Computed properties of Cs2TeBr4I2 (I4/mmm)

Cs2TeBr4I2 was modelled from Rb2TeBr4I2 (I4/m; itself a constructed crystal) by replacing Rb by Cs.

Structure relaxed by r2SCAN in our DFT code. Relaxed separately: the hybrid HSE06 (our DFT code) and PBEsol (our DFT code).

Computing times, on virtual CPUs of a shared AMD EPYC server
Method | k-points | One run
r2SCAN (our DFT code) | 4×4×4 | 48 s on 1 CPU
PBEsol (our DFT code) | 4×4×4 | 26 s on 1 CPU
SCAN (VASP) | 4×4×4 | not given
HSE06 (our DFT code) | 2×2×2 | 45 s on 1 CPU
HISS (our DFT code) | 2×2×2 | 57 s on 1 CPU
One run is the wall time to compute the 9-atom cell from scratch, at fixed geometry with those k-points, plus any analysis of its bands, orbitals and charges, which differs between methods. Semilocal runs correct the energies, forces and stresses of HSE06 (our DFT code) and HISS (our DFT code) for a coarse k-mesh, and a single run's time leaves them out.

Spin-orbit coupling is left out of the properties listed below, though the crystal holds I and Te. The formation energy's elemental references include the Br2 molecule and the I2 molecule. The HSE06 k-mesh is coarse, which can put its gap about 0.05 eV off.

data_Cs2TeBr4I2
_symmetry_space_group_name_H-M 'I4/mmm'
_symmetry_Int_Tables_number 139
_cell_length_a 8.105
_cell_length_b 8.105
_cell_length_c 11.221
_cell_angle_alpha 90
_cell_angle_beta 90
_cell_angle_gamma 90
loop_
_atom_site_label
_atom_site_fract_x
_atom_site_fract_y
_atom_site_fract_z
Br1 0.238 0.238 0
Cs1 0 0.5 0.25
Te1 0 0 0
I1 0 0 0.2628

At 0 K, r2SCAN finds no imaginary vibration at the zone centre, though the machine-learned potential PET-OMat-S finds a vibration that is very soft or unstable.

Band gap (eV): r2SCAN gives 1.76, HSE06 gives 2.28, PBEsol gives 1.41
Formation energy (eV/atom): r2SCAN gives −1.277, HSE06 gives −1.131, PBEsol gives −1.180
Volume per atom (Å³): r2SCAN gives 40.95, HSE06 gives 42.38, PBEsol gives 38.50
Bulk modulus (GPa): HSE06 gives 8, PBEsol gives 11

In r2SCAN the gap is indirect; the valence edge is mainly I p and Br p. SOGGA11 in the program VASP disagrees on the volume per atom, giving 56.70 Å³. Local-orbital LDA in the program SIESTA disagrees on the volume per atom, giving 35.47 Å³.

The measured band gap is 1.73 eV at 300 K (Folgueras et al., 2021; on samples of about this composition whose sites are disordered), while HSE06 gives 2.28 eV.